Relaxed structures: Ta7Cr6

In Ta7Cr6, every Ta atom was replaced by V or Zr. Each began in the structure of Ta7Cr6, and the atoms and the lattice relaxed within its symmetry.

Ta7Cr6 (R-3m), relaxed in PBEsol (Quantum ESPRESSO):
{"group": "R-3m", "cell": {"a": 4.913, "c": 27.722}, "sites": [["Cr", "18h", 0.0076, 0.5038, 0.4097], ["Ta", "3a", 0, 0, 0], ["Ta", "6c", 0, 0, 0.1673], ["Ta", "6c", 0, 0, 0.3514], ["Ta", "6c", 0, 0, 0.4529]]}

V7Cr6 (R-3m), relaxed in PBEsol (Quantum ESPRESSO):
{"group": "R-3m", "cell": {"a": 4.689, "c": 25.523}, "sites": [["Cr", "18h", 0.0047, 0.5024, 0.4102], ["V", "3a", 0, 0, 0], ["V", "6c", 0, 0, 0.1682], ["V", "6c", 0, 0, 0.3524], ["V", "6c", 0, 0, 0.4557]]}

Zr7Cr6 (R-3m), relaxed in PBEsol (Quantum ESPRESSO):
{"group": "R-3m", "cell": {"a": 5.019, "c": 29.729}, "sites": [["Cr", "18h", 0.0108, 0.5054, 0.409], ["Zr", "3a", 0, 0, 0], ["Zr", "6c", 0, 0, 0.1669], ["Zr", "6c", 0, 0, 0.3523], ["Zr", "6c", 0, 0, 0.4537]]}

Zr7Cr6 (R-3m), held on the lattice of Ta7Cr6, relaxed in r2SCAN (VASP):
{"group": "R-3m", "cell": {"a": 4.928, "c": 28.043}, "sites": [["Cr", "18h", 0.0111, 0.5055, 0.4093], ["Zr", "3a", 0, 0, 0], ["Zr", "6c", 0, 0, 0.1669], ["Zr", "6c", 0, 0, 0.3516], ["Zr", "6c", 0, 0, 0.4543]]}

Zr7Cr6 (R-3m), held on the lattice of Ta7Cr6, relaxed in PBEsol (Quantum ESPRESSO):
{"group": "R-3m", "cell": {"a": 4.913, "c": 27.722}, "sites": [["Cr", "18h", 0.0099, 0.505, 0.4095], ["Zr", "3a", 0, 0, 0], ["Zr", "6c", 0, 0, 0.1667], ["Zr", "6c", 0, 0, 0.3513], ["Zr", "6c", 0, 0, 0.4542]]}
